Computed properties of Ba3Pd6P3Sb2As (Cm)

Ba3Pd6P3Sb2As was derived from BaPd2PAs (P4mm; itself made from BaPd2As2 by substitution) by replacing 66.7% of the As by Sb in an ordered pattern.

How was it computed?
We optimised the atoms and lattice with plane-wave PBEsol in VASP, keeping the symmetry. We then ran LAK (VASP) on the result. For comparison we relaxed it with the machine-learned potential PET-OMAD-S.

Computing times, on virtual CPUs of a shared server
Method | k-points | One run
PBEsol (VASP) | 5×5×4 | 3.2 min on 6 CPUs
LAK (VASP) | 5×5×4 | 4.4 min on 8 CPUs
PET-OMAD-S | n/a | under 1 s on 1 CPU
One run is the wall time to compute the 15-atom cell from scratch, at fixed geometry with those k-points, plus any analysis of its bands, orbitals and charges, which differs between methods.

The density of states is a broadened average over interpolated bands, and can be 20% or more from the value at the Fermi level itself. The formation energy's elemental references include orthorhombic P.

Where are the atoms?
The crystal is monoclinic (Cm). Its primitive cell in extended XYZ format, in Å:
15
Lattice="0 4.3236 -4.3236 -5.8912 -4.318 0.0056 -5.8879 4.3073 4.3073" pbc="T T T"
P -4.193 2.188 -2.136
P -4.148 2.15 2.15
P -10.085 2.127 2.127
Sb -1.479 2.124 -2.2
Sb -7.367 2.176 2.176
As -7.508 2.168 -2.156
Pd -3.143 -2.146 0
Pd -3.052 2.149 0.009
Pd -8.975 2.159 -0.019
Pd -3.143 0 -2.146
Pd -3.052 4.332 -2.175
Pd -8.975 -0.019 2.159
Ba -5.77 0.066 -4.258
Ba -5.82 0.001 0.001
Ba -5.749 4.252 -0.072

What does the calculation predict?
Method | Formation energy (eV/atom) | Volume per atom (Å³) | Bulk modulus (GPa) | Density of states within 0.4 eV of E_F (states/eV per atom)
PBEsol | −0.761 | 21.95 | n/a | 0.42
PET-OMAD-S | −0.754 | 21.79 | 57 | n/a
LAK | n/a | n/a | n/a | 0.33

It has no band gap in PBEsol.

What is known of its stability?
At 0 K, PET-OMAD-S finds no imaginary vibration in a supercell of 30 atoms. Its PBEsol energy of mixing from BaPd2PAs and BaPd2PSb in the P4mm structure is +6 meV/atom.